Relaxed structures: Ti4C2PSe

One point defect at a time was put into Ti4C2PSe: C vacancy; Ti vacancy (site 1 of 2); P-on-Se antisite. The perfect cell has 32 atoms. Its lattice was held, and the atoms relaxed.

A neutral C vacancy in Ti4C2PSe (P-6m2), 32-atom cell, relaxed in r2SCAN:
{"group": "P3m1", "cell": {"a": 6.453, "c": 11.535}, "sites": [["C", "1b", "1/3", "2/3", 0.754], ["C", "3d", 0.3328, 0.1664, 0.2453], ["C", "3d", 0.3337, 0.1669, 0.7543], ["P", "1a", 0, 0, 0.0014], ["P", "3d", 0.0035, 0.5018, 0.0009], ["Se", "1c", "2/3", "1/3", 0.4981], ["Se", "3d", 0.1671, 0.3342, 0.4992], ["Ti", "1a", 0, 0, 0.341], ["Ti", "1a", 0, 0, 0.6594], ["Ti", "1c", "2/3", "1/3", 0.1454], ["Ti", "1c", "2/3", "1/3", 0.8545], ["Ti", "3d", 0.0018, 0.5009, 0.6591], ["Ti", "3d", 0.159, 0.3179, 0.143], ["Ti", "3d", 0.1676, 0.3353, 0.8539], ["Ti", "3d", 0.5072, 0.0144, 0.3444]]}

A neutral C vacancy in Ti4C2PSe (P-6m2), 32-atom cell, relaxed in PBEsol:
{"group": "P3m1", "cell": {"a": 6.371, "c": 11.498}, "sites": [["C", "1a", 0, 0, 0.754], ["C", "3d", 0.0005, 0.5002, 0.7543], ["C", "3d", 0.5001, 0.0001, 0.2455], ["P", "1c", "2/3", "1/3", 0.001], ["P", "3d", 0.1648, 0.3296, 0.0008], ["Se", "1b", "1/3", "2/3", 0.4982], ["Se", "3d", 0.3325, 0.1662, 0.4993], ["Ti", "1b", "1/3", "2/3", 0.1466], ["Ti", "1b", "1/3", "2/3", 0.8534], ["Ti", "1c", "2/3", "1/3", 0.3417], ["Ti", "1c", "2/3", "1/3", 0.6586], ["Ti", "3d", 0.1658, 0.3317, 0.6582], ["Ti", "3d", 0.1731, 0.3462, 0.3449], ["Ti", "3d", 0.3322, 0.1661, 0.8531], ["Ti", "3d", 0.3474, 0.1737, 0.1441]]}

A neutral Ti vacancy (site 1 of 2) in Ti4C2PSe (P-6m2), 32-atom cell, relaxed in r2SCAN:
{"group": "P3m1", "cell": {"a": 6.453, "c": 11.535}, "sites": [["C", "1c", "2/3", "1/3", 0.2501], ["C", "1c", "2/3", "1/3", 0.7546], ["C", "3d", 0.1576, 0.3152, 0.2422], ["C", "3d", 0.166, 0.3319, 0.7536], ["P", "1b", "1/3", "2/3", 0.0024], ["P", "3d", 0.3397, 0.1699, 0.9996], ["Se", "1a", 0, 0, 0.4982], ["Se", "3d", 0.0049, 0.5024, 0.503], ["Ti", "1a", 0, 0, 0.1394], ["Ti", "1a", 0, 0, 0.855], ["Ti", "1b", "1/3", "2/3", 0.6556], ["Ti", "3d", 0.001, 0.5005, 0.8544], ["Ti", "3d", 0.0065, 0.5033, 0.1509], ["Ti", "3d", 0.3261, 0.1631, 0.3405], ["Ti", "3d", 0.3389, 0.1694, 0.6567]]}

A neutral Ti vacancy (site 1 of 2) in Ti4C2PSe (P-6m2), 32-atom cell, relaxed in PBEsol:
{"group": "P3m1", "cell": {"a": 6.371, "c": 11.498}, "sites": [["C", "1c", "2/3", "1/3", 0.2502], ["C", "1c", "2/3", "1/3", 0.7544], ["C", "3d", 0.1588, 0.3176, 0.2433], ["C", "3d", 0.1658, 0.3315, 0.7533], ["P", "1b", "1/3", "2/3", 0.0021], ["P", "3d", 0.34, 0.17, 0.0001], ["Se", "1a", 0, 0, 0.4985], ["Se", "3d", 0.0064, 0.5032, 0.5018], ["Ti", "1a", 0, 0, 0.1409], ["Ti", "1a", 0, 0, 0.854], ["Ti", "1b", "1/3", "2/3", 0.6554], ["Ti", "3d", 0.0011, 0.5005, 0.8531], ["Ti", "3d", 0.0062, 0.5031, 0.1516], ["Ti", "3d", 0.3272, 0.1636, 0.3415], ["Ti", "3d", 0.3385, 0.1693, 0.6561]]}

A neutral P-on-Se antisite in Ti4C2PSe (P-6m2), 32-atom cell, relaxed in r2SCAN:
{"group": "P-6m2", "cell": {"a": 6.453, "c": 11.535}, "sites": [["C", "2i", "2/3", "1/3", 0.2481], ["C", "6n", 0.1666, 0.3332, 0.2469], ["P", "1b", 0, 0, 0.5], ["P", "1c", "1/3", "2/3", 0], ["P", "3j", 0.3336, 0.1668, 0], ["Se", "3k", 0.0015, 0.5008, 0.5], ["Ti", "2g", 0, 0, 0.1461], ["Ti", "2h", "1/3", "2/3", 0.3415], ["Ti", "6n", 0.3273, 0.1636, 0.345], ["Ti", "6n", 0.5006, 0.0012, 0.1467]]}

A neutral P-on-Se antisite in Ti4C2PSe (P-6m2), 32-atom cell, relaxed in PBEsol:
{"group": "P-6m2", "cell": {"a": 6.371, "c": 11.498}, "sites": [["C", "2i", "2/3", "1/3", 0.2481], ["C", "6n", 0.1665, 0.3331, 0.2468], ["P", "1b", 0, 0, 0.5], ["P", "1c", "1/3", "2/3", 0], ["P", "3j", 0.3336, 0.1668, 0], ["Se", "3k", 0.0015, 0.5008, 0.5], ["Ti", "2g", 0, 0, 0.147], ["Ti", "2h", "1/3", "2/3", 0.3422], ["Ti", "6n", 0.3281, 0.1641, 0.3454], ["Ti", "6n", 0.5005, 0.001, 0.1476]]}
